Crystal record: CuGaOS (P21/c)

The starting structure is a calculated one from the Open Quantum Materials Database.

How was it computed?
The geometry is from r2SCAN (VASP, 520 eV cutoff) under symmetry constraints. Single-point runs followed with the hybrid HSE06 (VASP). Values from PBEsol (VASP) follow a separate relaxation.

Computing times, on virtual CPUs of a shared Intel Xeon server
Method | k-points | One run
r2SCAN (VASP) | 3×5×4 | not given
PBEsol (VASP) | 3×5×4 | not given
MS2 (GPAW) | 3×5×4 | 5.5 min on 8 CPUs
M06-HF (VASP) | 2×3×3 | not given
HSE06 (VASP) | 2×3×3 | not given
One run is the wall time to compute the 16-atom cell from scratch, at fixed geometry with those k-points, plus any analysis of its bands, orbitals and charges, which differs between methods.

The formation energy's elemental references include the S8 molecule. Optical values are for the mean permittivity over polarisations, from direct transitions, broadened by 0.1 eV or more, and lack excitons, local fields and phonons. They have a k-mesh of their own (4×8×6), which can leave them a few per cent off. For HSE06 they come from the transitions of r2SCAN, all moved by the difference between the direct gaps, which can jump by a few tenths of an eV where that gap changes its k-point or its bands. The onset of absorption is not the band gap. In tests on known crystals, it was typically 23% too low in PBEsol and 8% too low in r2SCAN, but 9% too high with the hybrid HSE06. In tests on transparent crystals, the index at 589 nm was typically 11% too high in PBEsol and 6% too high in r2SCAN, and 3 or 4% off with the hybrid HSE06.

What does the calculation predict?
Property | r2SCAN | HSE06 | PBEsol
Band gap (eV) | 0.50 | 1.43 | 0.04
Formation energy (eV/atom) | −1.089 | n/a | −0.983
Volume per atom (Å³) | 16.78 | n/a | 16.62
Onset of strong absorption (10 per μm), in eV | 2.59 | 3.02 | 2.14
Reflectance at 589 nm (%) | 19.2 | 16.5 | 22.8
Refractive index at 589 nm | 2.52 | 2.35 | 2.74

In r2SCAN the gap is direct; the valence edge is mainly Cu d and S p. M06-HF typically makes a semiconductor's gap 4.5 eV too wide. The hybrid M06-HF in the program VASP disagrees on the band gap, giving 7.57 eV. mBJ in the program VASP has no result, as it failed a test of convergence. The machine-learned potential MACE-MPA-0+D3(BJ) has no result, as it relaxes the crystal to another structure.

Where are the atoms?
data_CuGaOS
_symmetry_space_group_name_H-M 'P21/c'
_symmetry_Int_Tables_number 14
_cell_length_a 8.703
_cell_length_b 5.239
_cell_length_c 5.901
_cell_angle_alpha 90
_cell_angle_beta 93.61
_cell_angle_gamma 90
loop_
_atom_site_label
_atom_site_fract_x
_atom_site_fract_y
_atom_site_fract_z
O1 0.4677 0.3075 0.1201
S1 0.146 0.983 0.2621
Cu1 0.0278 0.2543 0.0071
Ga1 0.3905 0.0828 0.327

Ga has 3 O at 1.85 to 1.91 and 1 S at 2.20 Å.